Relaxed structures: BeSiAs2

Films of BeSiAs2 with (110) faces were cut to different thicknesses. Each has the bulk's composition, and bare surfaces. Indices refer to the conventional cell of the ordered crystal (I-42d). The in-plane lattice was held at the bulk's, and all atoms relaxed.

The (110) surface of BeSiAs2 (I-42d), 3.8 Å film, relaxed in r2SCAN (VASP):
8
Lattice="6.5279 0.0041 0 -2.1672 6.1577 0 0 0 15.0325" pbc="T T F"
As 3.468 2.279 6.305
As -0.939 5.189 6.509
Si 3.106 0.238 7.197
Be 5.26 3.079 7.327
Be 1.996 3.077 7.706
Si 6.37 0.24 7.836
As 2.325 5.191 8.523
As 0.204 2.277 8.728

The (110) surface of BeSiAs2 (I-42d), 3.8 Å film, relaxed in PBEsol (VASP):
8
Lattice="6.5141 0 0 -2.1665 6.1433 0 0 0 15.0325" pbc="T T F"
As 3.482 2.276 6.285
As -0.95 5.161 6.491
Si 3.08 0.244 7.215
Be 5.253 3.069 7.352
Be 1.996 3.069 7.681
Si 6.337 0.244 7.818
As 2.307 5.161 8.541
As 0.225 2.276 8.747

The (110) surface of BeSiAs2 (I-42d), 7.5 Å film, relaxed in r2SCAN (VASP):
16
Lattice="6.5279 0.0041 0 -2.1672 6.1577 0 0 0 18.7956" pbc="T T F"
As 3.285 2.361 6.315
As -1.096 5.372 6.396
Si 3.101 0.225 7
Be 5.219 3.195 6.992
Be 2.287 2.936 8.345
As 0.12 2.312 8.404
Si -2.078 6.103 8.405
As 2.257 5.22 8.516
As 3.341 2.141 10.28
Si -0.994 3.024 10.391
As -0.963 5.391 10.392
Be 1.203 6.015 10.45
Be 6.302 0.116 11.804
Si 2.017 3.304 11.796
As -0.012 2.293 12.4
As 2.201 5.44 12.48

The (110) surface of BeSiAs2 (I-42d), 7.5 Å film, relaxed in PBEsol (VASP):
16
Lattice="6.5141 0 0 -2.1665 6.1433 0 0 0 18.7956" pbc="T T F"
As 3.268 2.367 6.311
As -1.107 5.359 6.387
Si 3.084 0.228 7.035
Be 5.188 3.198 7.025
Be 2.302 2.909 8.345
As 0.135 2.314 8.395
Si -2.07 6.087 8.412
As 2.251 5.182 8.54
As 3.334 2.111 10.256
Si -0.987 3.015 10.383
As -0.948 5.386 10.401
Be 1.218 5.981 10.451
Be 6.272 0.126 11.77
Si 2 3.3 11.761
As -0.024 2.288 12.408
As 2.184 5.439 12.485

The (110) surface of BeSiAs2 (I-42d), 11.3 Å film, relaxed in r2SCAN (VASP):
24
Lattice="6.5279 0.0041 0 -2.1672 6.1577 0 0 0 22.5588" pbc="T T F"
As 3.258 2.397 6.299
As -1.129 5.388 6.419
Si 3.063 0.267 6.985
Be 5.195 3.205 6.998
Be 2.272 2.973 8.347
As 0.111 2.317 8.406
Si -2.118 6.112 8.427
As 2.217 5.244 8.482
As 3.301 2.216 10.237
Be 1.139 6.106 10.337
Si -1.011 3.036 10.367
As -1.002 5.402 10.405
Si 2.253 3.038 12.192
As 2.262 5.404 12.154
Be -2.125 6.104 12.222
As 0.037 2.214 12.322
As -1.047 5.242 14.077
Si 1.145 6.114 14.131
As 3.375 2.319 14.153
Be -0.992 2.971 14.212
Si 6.327 0.269 15.574
Be 1.931 3.203 15.561
As 2.135 5.39 16.14
As -0.006 2.395 16.26

The (110) surface of BeSiAs2 (I-42d), 11.3 Å film, relaxed in PBEsol (VASP):
24
Lattice="6.5141 0 0 -2.1665 6.1433 0 0 0 22.5588" pbc="T T F"
As 3.241 2.407 6.3
As -1.143 5.373 6.424
Si 3.042 0.275 7.028
Be 5.165 3.205 7.045
Be 2.282 2.951 8.342
As 0.126 2.316 8.408
Si -2.117 6.093 8.445
As 2.204 5.208 8.507
As 3.295 2.197 10.22
Be 1.136 6.087 10.331
Si -1.002 3.027 10.375
As -0.994 5.398 10.424
As 2.263 5.398 12.135
Si 2.255 3.027 12.184
Be -2.121 6.087 12.228
As 0.038 2.197 12.339
As -1.053 5.208 14.052
Si 1.14 6.093 14.114
As 3.383 2.316 14.151
Be -0.975 2.951 14.217
Si 6.299 0.275 15.531
Be 1.908 3.205 15.514
As 2.114 5.373 16.135
As -0.016 2.407 16.259

The (110) surface of BeSiAs2 (I-42d), 15.1 Å film, relaxed in r2SCAN (VASP):
32
Lattice="6.5279 0.0041 0 -2.1672 6.1577 0 0 0 26.322" pbc="T T F"
As 3.239 2.408 6.303
As -1.143 5.402 6.407
Si 3.048 0.277 6.984
Be 5.18 3.221 6.987
As 0.094 2.331 8.391
Be 2.255 2.982 8.355
Si -2.13 6.126 8.416
As 2.206 5.255 8.484
As 3.283 2.223 10.248
Si -1.032 3.056 10.346
Be 1.131 6.112 10.342
As -1.016 5.419 10.392
Si 2.229 3.035 12.208
As 2.267 5.399 12.157
Be -2.126 6.128 12.215
As 0.012 2.226 12.29
As -1.072 5.305 14.032
Be -1.042 3.05 14.107
Si 1.145 6.114 14.114
As 3.351 2.32 14.165
As 0.067 2.34 15.93
Be 2.214 3.033 15.98
Si -2.116 6.134 15.976
As 2.199 5.302 16.074
As 3.289 2.177 17.838
Si -1.047 3.047 17.906
As -0.99 5.41 17.931
Be 1.171 6.061 17.967
Be 6.263 0.142 19.335
Si 1.965 3.355 19.338
As -0.059 2.323 19.915
As 2.156 5.487 20.019

The (110) surface of BeSiAs2 (I-42d), 15.1 Å film, relaxed in PBEsol (VASP):
32
Lattice="6.5141 0 0 -2.1665 6.1433 0 0 0 26.322" pbc="T T F"
As 3.22 2.419 6.31
As -1.158 5.389 6.412
Si 3.027 0.283 7.03
Be 5.148 3.223 7.034
As 0.107 2.332 8.393
Be 2.264 2.961 8.358
Si -2.129 6.109 8.435
As 2.193 5.221 8.515
As 3.274 2.204 10.24
Be 1.13 6.092 10.346
Si -1.026 3.048 10.353
As -1.007 5.416 10.413
As 2.269 5.391 12.149
Si 2.227 3.022 12.208
Be -2.123 6.114 12.219
As 0.006 2.209 12.306
As -1.077 5.281 14.016
Be -1.04 3.042 14.103
Si 1.143 6.094 14.114
As 3.352 2.319 14.173
As 0.076 2.344 15.909
Be 2.213 3.021 15.976
Si -2.11 6.12 15.969
As 2.19 5.275 16.082
As 3.276 2.149 17.807
Si -1.046 3.037 17.887
As -0.977 5.404 17.929
Be 1.18 6.032 17.964
Be 6.231 0.151 19.288
Si 1.944 3.355 19.292
As -0.074 2.317 19.91
As 2.136 5.491 20.012
